Crystal record: EuHg2P4 (Fddd)

The starting structure is that of BaAu2P4 (Fddd), with Ba replaced by Eu, and Au replaced by Hg.

VASP relaxed the atoms and the lattice in PBE+U, with PBE PAW potentials (P, Eu, Hg), a 520 eV cutoff, Gaussian smearing of 0.1 eV, U = 6 eV on Eu f and 5×5×5 k-points along the computed cell's own vectors. The spins are collinear and spin–orbit coupling is left out, so no moment has an orbital part. An atom's moment is the part within a sphere round it, so the atoms' moments needn't add up to the cell's. In a test, a search of spin orders like the one below ended with antiparallel spins for three in four known antiferromagnets, and with parallel ones for seven in eight ferromagnets.

Computing times, on virtual CPUs of a shared Intel Xeon server
Method | k-points | Work | Runs | Total CPU time
PBE+U (VASP) | 5×5×5 | 1 cell of 14 atoms, relaxed | 9 | 18 h
A total includes any relaxation, mostly from another method's geometry, and further runs for band edges, spin states, other properties or references, whose cells and meshes can differ.

A machine-learned potential finds that the relaxed structure, once disturbed, distorts and gains about 82 meV per atom or more. The PBE+U formation energy is against the pure elements, each relaxed by the same method, and has no fitted corrections. In a test on known compounds, such values lay typically 0.05 eV per atom from measured enthalpies, and over 0.18 in one case of ten. It doesn't show whether the crystal is stable against other compounds.

Net spin moment of the 14-atom cell: PBE+U gives 14.50 μB
Formation energy: PBE+U gives −0.146 eV/atom
Volume: PBE+U gives 23.71 Å³ per atom

In PBE+U the state given has parallel spins, and no gap or one of under 0.1 eV. Its spins started with sizes of 7 μB on Eu. The crystal was first relaxed from a start with parallel spins, and two other patterns of signs were then tried at that geometry. The first state is the one given. The nearest other had antiparallel spins that cancel, and lay 4 meV per atom of Eu above it. So small a difference leaves the true order open. The relaxation kept the symmetry of the atoms and their starting spins. Any distortions of under 0.02 Å were then averaged out.

The crystal is orthorhombic, Fddd (No. 70, origin choice 1), with a = 6.454 Å, b = 9.233 Å, c = 22.280 Å. These and the sites are of the conventional cell, and the computed one has 14 atoms.

Element | Site | Position | Spin moment in PBE+U (μB)
P | 32h | 0.0858, 0.1036, 0.5768 | 0.00
Eu | 8a | 0, 0, 0 | 6.76
Hg | 16g | 0, 0, 0.1570 | 0.01